Relaxed structures: YPO4

In YPO4, a fraction x of the P atoms was replaced by As. Every composition used one cell of 12 atoms with 2 of these sites, and the atoms and the lattice relaxed.

YPO4 (I41/amd), relaxed in rSCAN (VASP):
{"group": "I4_1/amd", "origin": 2, "cell": {"a": 6.878, "c": 6.02}, "sites": [["O", "16h", 0, 0.0753, 0.7161], ["P", "4a", 0, 0.25, 0.875], ["Y", "4b", 0, 0.25, 0.375]]}

Y2AsPO8 (I-4m2), relaxed in rSCAN (VASP):
{"group": "I-4m2", "cell": {"a": 6.979, "c": 6.162}, "sites": [["As", "2d", 0, 0.5, 0.75], ["O", "8i", 0, 0.1728, 0.3439], ["O", "8i", 0, 0.3165, 0.9281], ["P", "2b", 0, 0, 0.5], ["Y", "2a", 0, 0, 0], ["Y", "2c", 0, 0.5, 0.25]]}

YAsO4 (I41/amd), relaxed in PBE (ABINIT):
{"group": "I4_1/amd", "origin": 2, "cell": {"a": 7.14, "c": 6.34}, "sites": [["As", "4a", 0, 0.25, 0.875], ["O", "16h", 0, 0.0692, 0.6985], ["Y", "4b", 0, 0.25, 0.375]]}
